Relaxed structures: WTiC2

In WTiC2, every Ti atom was replaced by V or Nb. Each began in the structure of WTiC2, and the atoms and the lattice relaxed within its symmetry.

WTiC2 (P31m), relaxed in rev-vdW-DF2 (VASP):
{"group": "P31m", "cell": {"a": 5.185, "c": 5.792}, "sites": [["C", "3c", 0, 0.3879, 0.5028], ["C", "3c", 0, 0.4165, 0.9996], ["Ti", "1a", 0, 0, 0.9807], ["Ti", "2b", "1/3", "2/3", 0.2472], ["W", "1a", 0, 0, 0.5167], ["W", "2b", "1/3", "2/3", 0.7505]]}

WTiC2 (P31m), relaxed in MS0 (VASP):
{"group": "P31m", "cell": {"a": 5.188, "c": 5.794}, "sites": [["C", "3c", 0, 0.3863, 0.5037], ["C", "3c", 0, 0.4168, 0.9995], ["Ti", "1a", 0, 0, 0.9762], ["Ti", "2b", "1/3", "2/3", 0.2477], ["W", "1a", 0, 0, 0.5167], ["W", "2b", "1/3", "2/3", 0.7512]]}

WVC2 (P31m), relaxed in PBEsol (our DFT code):
{"group": "P31m", "cell": {"a": 5.061, "c": 5.575}, "sites": [["C", "3c", 0, 0.3867, 0.0074], ["C", "3c", 0, 0.3954, 0.493], ["V", "1a", 0, 0, 0.9994], ["V", "2b", "1/3", "2/3", 0.2492], ["W", "1a", 0, 0, 0.4965], ["W", "2b", "1/3", "2/3", 0.7523]]}

WVC2 (P31m), relaxed in rev-vdW-DF2 (VASP):
{"group": "P31m", "cell": {"a": 5.098, "c": 5.603}, "sites": [["C", "3c", 0, 0.3856, 0.0074], ["C", "3c", 0, 0.3944, 0.493], ["V", "1a", 0, 0, 0.999], ["V", "2b", "1/3", "2/3", 0.2493], ["W", "1a", 0, 0, 0.4963], ["W", "2b", "1/3", "2/3", 0.7524]]}

WVC2 (P31m), relaxed in MS0 (VASP):
{"group": "P31m", "cell": {"a": 5.099, "c": 5.59}, "sites": [["C", "3c", 0, 0.3869, 0.0071], ["C", "3c", 0, 0.3929, 0.4934], ["V", "1a", 0, 0, 0.9992], ["V", "2b", "1/3", "2/3", 0.2495], ["W", "1a", 0, 0, 0.4966], ["W", "2b", "1/3", "2/3", 0.7519]]}

WVC2 (P31m), relaxed in r2SCAN+SOC (our DFT code):
{"group": "P31m", "cell": {"a": 5.095, "c": 5.593}, "sites": [["C", "3c", 0, 0.3848, 0.0065], ["C", "3c", 0, 0.3923, 0.4939], ["V", "1a", 0, 0, 0.9992], ["V", "2b", "1/3", "2/3", 0.2493], ["W", "1a", 0, 0, 0.4965], ["W", "2b", "1/3", "2/3", 0.7523]]}

WVC2 (P31m), relaxed in HSE06 (our DFT code):
{"group": "P31m", "cell": {"a": 5.056, "c": 5.575}, "sites": [["C", "3c", 0, 0.3847, 0.0081], ["C", "3c", 0, 0.3944, 0.4926], ["V", "1a", 0, 0, 0.9992], ["V", "2b", "1/3", "2/3", 0.2496], ["W", "1a", 0, 0, 0.4953], ["W", "2b", "1/3", "2/3", 0.7522]]}

WNbC2 (P31m), relaxed in r2SCAN (our DFT code):
{"group": "P31m", "cell": {"a": 5.254, "c": 5.842}, "sites": [["C", "3c", 0, 0.3837, 0.51], ["C", "3c", 0, 0.3995, 0.9905], ["Nb", "1a", 0, 0, 0.9984], ["Nb", "2b", "1/3", "2/3", 0.2501], ["W", "1a", 0, 0, 0.4976], ["W", "2b", "1/3", "2/3", 0.7513]]}

WNbC2 (P31m), relaxed in PBEsol (our DFT code):
{"group": "P31m", "cell": {"a": 5.216, "c": 5.82}, "sites": [["C", "3c", 0, 0.3863, 0.5092], ["C", "3c", 0, 0.4015, 0.9913], ["Nb", "1a", 0, 0, 0.9986], ["Nb", "2b", "1/3", "2/3", 0.2501], ["W", "1a", 0, 0, 0.498], ["W", "2b", "1/3", "2/3", 0.751]]}

WNbC2 (P31m), relaxed in r2SCAN+SOC (our DFT code):
{"group": "P31m", "cell": {"a": 5.253, "c": 5.841}, "sites": [["C", "3c", 0, 0.3836, 0.51], ["C", "3c", 0, 0.3995, 0.9904], ["Nb", "1a", 0, 0, 0.9983], ["Nb", "2b", "1/3", "2/3", 0.2501], ["W", "1a", 0, 0, 0.4976], ["W", "2b", "1/3", "2/3", 0.7513]]}

WNbC2 (P31m), relaxed in HSE06 (our DFT code):
{"group": "P31m", "cell": {"a": 5.219, "c": 5.827}, "sites": [["C", "3c", 0, 0.3849, 0.5095], ["C", "3c", 0, 0.3997, 0.991], ["Nb", "1a", 0, 0, 0.9983], ["Nb", "2b", "1/3", "2/3", 0.2499], ["W", "1a", 0, 0, 0.498], ["W", "2b", "1/3", "2/3", 0.7512]]}

WVC2 (P31m), held on the lattice of WTiC2, relaxed in r2SCAN (our DFT code):
{"group": "P31m", "cell": {"a": 5.195, "c": 5.777}, "sites": [["C", "3c", 0, 0.3841, 0.0036], ["C", "3c", 0, 0.389, 0.4967], ["V", "1a", 0, 0, 0.9998], ["V", "2b", "1/3", "2/3", 0.2487], ["W", "1a", 0, 0, 0.4974], ["W", "2b", "1/3", "2/3", 0.7522]]}

WVC2 (P31m), held on the lattice of WTiC2, relaxed in PBEsol (our DFT code):
{"group": "P31m", "cell": {"a": 5.14, "c": 5.775}, "sites": [["C", "3c", 0, 0.3868, 0.0046], ["C", "3c", 0, 0.393, 0.4957], ["V", "1a", 0, 0, 0.0004], ["V", "2b", "1/3", "2/3", 0.2486], ["W", "1a", 0, 0, 0.497], ["W", "2b", "1/3", "2/3", 0.7522]]}

WVC2 (P31m), held on the lattice of WTiC2, relaxed in r2SCAN+SOC (our DFT code):
{"group": "P31m", "cell": {"a": 5.193, "c": 5.777}, "sites": [["C", "3c", 0, 0.3842, 0.0035], ["C", "3c", 0, 0.3889, 0.4968], ["V", "1a", 0, 0, 0.0001], ["V", "2b", "1/3", "2/3", 0.2487], ["W", "1a", 0, 0, 0.4973], ["W", "2b", "1/3", "2/3", 0.7522]]}

WVC2 (P31m), held on the lattice of WTiC2, relaxed in HSE06 (our DFT code):
{"group": "P31m", "cell": {"a": 5.159, "c": 5.773}, "sites": [["C", "3c", 0, 0.3841, 0.0052], ["C", "3c", 0, 0.3909, 0.4954], ["V", "1a", 0, 0, 0.0007], ["V", "2b", "1/3", "2/3", 0.249], ["W", "1a", 0, 0, 0.4961], ["W", "2b", "1/3", "2/3", 0.7518]]}
